Monoclinic Ca2N2Se from first principles

This crystal was derived from Ca2N2S (C2/c) by replacing S by Se. Relaxed with PBEsol (VASP) in place of PBEsol (our DFT code), this cell has proportions that differ by 7%, so its geometry is uncertain.

Our DFT code relaxed the cell in r2SCAN, with our DFT code's soft PAW datasets, plane waves to 500 eV, Gaussian smearing of 0.1 eV. A copy was also relaxed with PBEsol (our DFT code), the machine-learned potential PET-MAD-S 1.6 and the hybrid HSE06 (our DFT code).

Computing times, on virtual CPUs of a shared AMD EPYC server
Method | k-points | One run
r2SCAN (our DFT code) | 9×9×5 | 2 min on 1 CPU
PBEsol (our DFT code) | 9×9×5 | 64 s on 1 CPU
OFR2 (VASP) | 9×9×5 | not given
HSE06 (our DFT code) | 9×9×5 | 93 s on 12 CPUs
HISS (our DFT code) | 9×9×5 | 88 s on 12 CPUs
PET-MAD-S 1.6 | n/a | under 1 s on 1 CPU
One run is the wall time to compute the 10-atom cell from scratch, at fixed geometry with those k-points, plus any analysis of its bands, orbitals and charges, which differs between methods.

The density of states is a broadened average over interpolated bands, and can be 20% or more from the value at the Fermi level itself.

{"space_group": "C2/c (No. 15)", "abc_angstrom": [13.957, 4.069, 6.859], "angles": [90, 105.94, 90], "sites": [["N", "8f", 0.2252, 0.1595, 0.5396], ["Se", "4e", 0, 0.7322, 0.25], ["Ca", "8f", 0.1305, 0.2303, 0.1619]]}

Property | Method and value
Formation energy (eV/atom) | r2SCAN gives −1.207, PBEsol gives −1.112, PET-MAD-S 1.6 gives −1.237, HSE06 gives −1.035
Volume per atom (Å³) | r2SCAN gives 18.73, PBEsol gives 17.95, PET-MAD-S 1.6 gives 18.76, HSE06 gives 19.56
Bulk modulus (GPa) | PBEsol gives 40, PET-MAD-S 1.6 gives 50
Density of states within 0.4 eV of E_F (states/eV per atom) | r2SCAN gives 0.54, PBEsol gives 0.56
Shear modulus (GPa) | PBEsol gives 17, PET-MAD-S 1.6 gives 29
Debye temperature from elasticity (K) | PBEsol gives 280, PET-MAD-S 1.6 gives 366

It has no band gap in r2SCAN, and the states at the Fermi level are mainly N p.

At 0 K, r2SCAN finds no imaginary vibration at the zone centre.